Computed properties of Hf2Ti2In (Pmmm)

Hf2Ti2In was built from Ti4In (Immm) by making a 1 + 1 superlattice of Ti and Hf (100) planes ({100} on the underlying tetragonal axes).

The geometry is from r2SCAN (VASP, 450 eV cutoff) under symmetry constraints. Single-point runs followed with v2-sregTM (VASP). Values from PBEsol (VASP) and the machine-learned potential PET-OMat-S follow a separate relaxation.

Computing times, on virtual CPUs of a shared Intel Xeon server
Method | k-points | One run
r2SCAN (VASP) | 9×7×2 | not given
r2SCAN (GPAW) | 9×7×2 | 5 min on 8 CPUs
PBEsol (VASP) | 9×7×2 | not given
v2-sregTM (VASP) | 9×7×2 | not given
rSCAN (VASP) | 9×7×2 | not given
PET-OMat-S | n/a | under 1 s on 1 CPU
One run is the wall time to compute the 10-atom cell from scratch, at fixed geometry with those k-points, plus any analysis of its bands, orbitals and charges, which differs between methods.

v2-sregTM is a simplified and regularised form of Tao and Mo's meta-GGA. The density of states is a broadened average over interpolated bands, and can be 20% or more from the value at the Fermi level itself.

The crystal is orthorhombic, Pmmm (No. 47), with a = 3.207 Å, b = 4.057 Å, c = 15.469 Å. Its sites are Hf 2q (0, 0, 0.2002), 2q (0, 0, 0.3944); Ti 2t (1/2, 1/2, 0.2890), 2t (1/2, 1/2, 0.0996); In 1a (0, 0, 0), 1h (1/2, 1/2, 1/2).

Method | Formation energy (eV/atom) | Volume per atom (Å³) | Bulk modulus (GPa) | Density of states within 0.4 eV of E_F (states/eV per atom)
r2SCAN | −0.088 | 20.13 | n/a | 1.08
PBEsol | −0.072 | 19.52 | n/a | 1.25
PET-OMat-S | −0.058 | 20.27 | 98 | n/a
v2-sregTM | n/a | n/a | n/a | 1.18

It has no band gap in r2SCAN, and the states at the Fermi level are mainly Ti d and Hf d.

At 0 K, PET-OMat-S finds a vibration that is very soft or unstable.